Relaxed structures: CoNi3Cu2Al6

The amount of Au in CoNi3Cu2Al6 was varied, by putting it in place of one Ni atom (site 2 of 3) in cells of 48 and 24 atoms. In each cell the atoms and the lattice relaxed.

Au substituting for Ni (site 2 of 3) in CoNi3Cu2Al6 (P4mm), 8.33% Au, spin-polarized, relaxed in r2SCAN:
{"group": "I4mm", "cell": {"a": 5.792, "c": 35.07}, "sites": [["Al", "8c", 0.2389, 0.2389, 0.0862], ["Al", "8c", 0.2418, 0.2418, 0.1716], ["Al", "8c", 0.2475, 0.2475, 0.4983], ["Al", "8c", 0.2489, 0.2489, 0.7524], ["Al", "8c", 0.2491, 0.2491, 0.911], ["Al", "8c", 0.2497, 0.2497, 0.3306], ["Au", "2a", 0, 0, 0.6278], ["Co", "2a", 0, 0, 0.2915], ["Co", "2a", 0, 0, 0.7918], ["Co", "4b", 0, 0.5, 0.2916], ["Cu", "2a", 0, 0, 0.0391], ["Cu", "2a", 0, 0, 0.4546], ["Cu", "2a", 0, 0, 0.5422], ["Cu", "2a", 0, 0, 0.9561], ["Cu", "4b", 0, 0.5, 0.0422], ["Cu", "4b", 0, 0.5, 0.4551], ["Ni", "2a", 0, 0, 0.1289], ["Ni", "2a", 0, 0, 0.2126], ["Ni", "2a", 0, 0, 0.3727], ["Ni", "2a", 0, 0, 0.7109], ["Ni", "2a", 0, 0, 0.8722], ["Ni", "4b", 0, 0.5, 0.1273], ["Ni", "4b", 0, 0.5, 0.2109], ["Ni", "4b", 0, 0.5, 0.3724]]}

Au substituting for Ni (site 2 of 3) in CoNi3Cu2Al6 (P4mm), 8.33% Au, spin-polarized, relaxed in PBEsol:
{"group": "I4mm", "cell": {"a": 5.783, "c": 35.015}, "sites": [["Al", "8c", 0.2388, 0.2388, 0.0862], ["Al", "8c", 0.2421, 0.2421, 0.1717], ["Al", "8c", 0.2472, 0.2472, 0.4983], ["Al", "8c", 0.2487, 0.2487, 0.7523], ["Al", "8c", 0.2489, 0.2489, 0.9109], ["Al", "8c", 0.2496, 0.2496, 0.3308], ["Au", "2a", 0, 0, 0.6277], ["Co", "2a", 0, 0, 0.2915], ["Co", "2a", 0, 0, 0.7918], ["Co", "4b", 0, 0.5, 0.2916], ["Cu", "2a", 0, 0, 0.0389], ["Cu", "2a", 0, 0, 0.4545], ["Cu", "2a", 0, 0, 0.5424], ["Cu", "2a", 0, 0, 0.9562], ["Cu", "4b", 0, 0.5, 0.0422], ["Cu", "4b", 0, 0.5, 0.4551], ["Ni", "2a", 0, 0, 0.1291], ["Ni", "2a", 0, 0, 0.2128], ["Ni", "2a", 0, 0, 0.3725], ["Ni", "2a", 0, 0, 0.711], ["Ni", "2a", 0, 0, 0.8719], ["Ni", "4b", 0, 0.5, 0.1274], ["Ni", "4b", 0, 0.5, 0.2111], ["Ni", "4b", 0, 0.5, 0.3722]]}

Au substituting for Ni (site 2 of 3) in CoNi3Cu2Al6 (P4mm), 16.7% Au, spin-polarized, relaxed in r2SCAN:
24
Lattice="-2.886 2.886 0 -2.886 -2.886 0 2.886 0 17.9225" pbc="T T T"
Al -2.886 0 0.171
Al 0 0 0.171
Co -1.443 -1.443 1.551
Co -1.443 1.443 1.554
Al -2.886 0 2.921
Al 0 0 2.921
Ni -1.443 -1.443 4.385
Ni -1.443 1.443 4.385
Al -2.886 0 5.747
Al 0 0 5.747
Cu -1.443 -1.443 7.32
Cu -1.443 1.443 7.293
Al -2.886 0 8.821
Al 0 0 8.821
Cu -1.443 -1.443 10.304
Cu -1.443 1.443 10.397
Al -2.886 0 11.921
Al 0 0 11.921
Ni -1.443 1.443 13.417
Au -1.443 -1.443 13.605
Al -2.886 0 15.243
Al 0 0 15.243
Ni -1.443 1.443 16.621
Ni -1.443 -1.443 16.668

Au substituting for Ni (site 2 of 3) in CoNi3Cu2Al6 (P4mm), 16.7% Au, spin-polarized, relaxed in PBEsol:
24
Lattice="-2.8653 2.8653 0 -2.8653 -2.8653 0 2.8653 0 18.0987" pbc="T T T"
Al -2.865 0 0.171
Al 0 0 0.171
Co -1.433 -1.433 1.567
Co -1.433 1.433 1.57
Al -2.865 0 2.954
Al 0 0 2.954
Ni -1.433 -1.433 4.415
Ni -1.433 1.433 4.415
Al -2.865 0 5.802
Al 0 0 5.802
Cu -1.433 -1.433 7.395
Cu -1.433 1.433 7.368
Al -2.865 0 8.91
Al 0 0 8.91
Cu -1.433 -1.433 10.408
Cu -1.433 1.433 10.497
Al -2.865 0 12.032
Al 0 0 12.032
Ni -1.433 1.433 13.542
Au -1.433 -1.433 13.733
Al -2.865 0 15.395
Al 0 0 15.395
Ni -1.433 -1.433 16.845
Ni -1.433 1.433 16.801
